Relaxed structures: WMoS2Te2

The amount of Sb in WMoS2Te2 was varied, by putting it in place of one S atom (site 4 of 4) in cells of 24 and 12 atoms. In each cell the atoms and the lattice relaxed.

Sb substituting for S (site 4 of 4) in WMoS2Te2 (Pm), 12.5% Sb, relaxed in PBE+D3(BJ) (GPAW):
24
Lattice="0 -6.4334 0 6.2291 -3.2167 -0.3874 -1.4442 3.2167 12.955" pbc="T T T"
W 1.104 -6.441 0.014
W 1.104 -3.209 0.014
Te 3.618 -6.479 1.337
Te 3.618 -3.171 1.337
S 0.548 -4.825 1.66
S 0.59 -1.608 1.692
Sb 2.743 -4.825 4.157
S 2.739 -1.608 4.585
Te -0.425 -3.227 4.938
Te -0.425 0.01 4.938
Mo 3.507 -6.447 6.17
Mo 3.507 -3.203 6.17
W 1.296 -4.825 6.523
W 1.295 -1.608 6.501
Te 5.192 -4.825 7.74
Te 5.194 -1.608 7.753
S 2.023 -3.21 8.091
S 2.023 -0.007 8.091
S 4.225 -6.457 10.852
S 4.225 -3.193 10.852
Te 1.172 -4.825 11.178
Te 1.185 -1.608 11.204
Mo 3.693 -4.825 12.471
Mo 3.666 -1.608 12.546

Sb substituting for S (site 4 of 4) in WMoS2Te2 (Pm), 25% Sb, relaxed in PBE+D3(BJ) (GPAW) (doubtful):
12
Lattice="0 -3.2669 0 -6.2534 0 0.3735 1.4371 0 -12.6979" pbc="T T T"
W -3.721 0 -12.312
Te -1.191 0 -11.054
S -4.258 -1.633 -10.665
Sb -2.028 -1.633 -8.232
Te -5.213 0 -7.428
Mo -1.251 0 -6.211
W -3.504 -1.633 -5.9
Te 0.392 -1.633 -4.68
S -2.796 0 -4.332
S -0.573 0 -1.714
Te -3.636 -1.633 -1.348
Mo -1.118 -1.633 -0.072
